Computed properties of ZrVMo (P3m1)

ZrVMo was built from ZrNbMo (P3m1) by replacing Nb by V.

r2SCAN: meta-GGA DFT (our DFT code), gave the structure
HSE06: hybrid DFT (our DFT code), relaxed for itself

Computing times, on virtual CPUs of a shared AMD EPYC server
Method | k-points | One run
r2SCAN (our DFT code) | 9×9×12 | 32 s on 1 CPU
r2SCAN+rVV10 (VASP) | 9×9×12 | not given
HSE06 (our DFT code) | 7×7×10 | 47 s on 2 CPUs
One run is the wall time to compute the 3-atom cell from scratch, at fixed geometry with those k-points, plus any analysis of its bands, orbitals and charges, which differs between methods.

The plasma energy is the unscreened one, from the bands' slopes on the Fermi surface, which was sampled on a fine grid of its own, and not on the k-mesh. It is not the plasmon's energy, which is shifted by transitions between bands. Among metals that have been measured, Drude fits to optical data mostly come within 10% of such values for simple and noble metals. They are up to about 40% lower for transition metals and their compounds, and lower still for strongly correlated ones. The mean over directions is a root mean square. The resistivity is only the part that phonons cause in a perfect, ordered crystal, by the Boltzmann equation with harmonic phonons and no thermal expansion. In tests, half of 74 compounds measured 1.1 to 2 times r2SCAN's value, or 1.2 to 2.1 times PBEsol's, in part from their defects. A quarter measured more, carbides often several times as much, and a few about a third less than was computed. With a mean free path under about 3 nm a real metal's resistivity begins to saturate. That is left out, and may be why PBEsol puts titanium's and vanadium's about 25% high. Vanadium's is 60% high in r2SCAN, which makes its coupling too strong. The mean over directions is the inverse of the mean conductivity, and is near a polycrystal's value. HSE06 tends to make a metal's bands too wide and its moments too large, so a GGA is often nearer to measurement.

The crystal is trigonal (P3m1). Its primitive cell in extended XYZ format, in Å:
3
Lattice="4.4026 0 0 -2.2013 3.8128 0 0 0 3.0385" pbc="T T T"
Zr 0 0 3.035
V 0 2.542 1.204
Mo 2.201 1.271 1.987

Property | r2SCAN | HSE06
Formation energy (eV/atom) | 0.102 | 0.114
Volume per atom (Å³) | 17.00 | 16.86
Resistivity from phonons at 300 K (mean over directions), in μΩ cm | 33.7 | n/a
Drude plasma energy (mean over directions), in eV | 5.05 | n/a

It has no band gap in r2SCAN, and the states at the Fermi level are mainly V d and Zr d. It has none in HSE06 either.

A sample of this composition has been made, with a cell that fits Fd-3m (Eremenko et al., 1973).

At 0 K, r2SCAN finds no imaginary vibration in a supercell of 108 atoms. In r2SCAN it is unstable against its elements.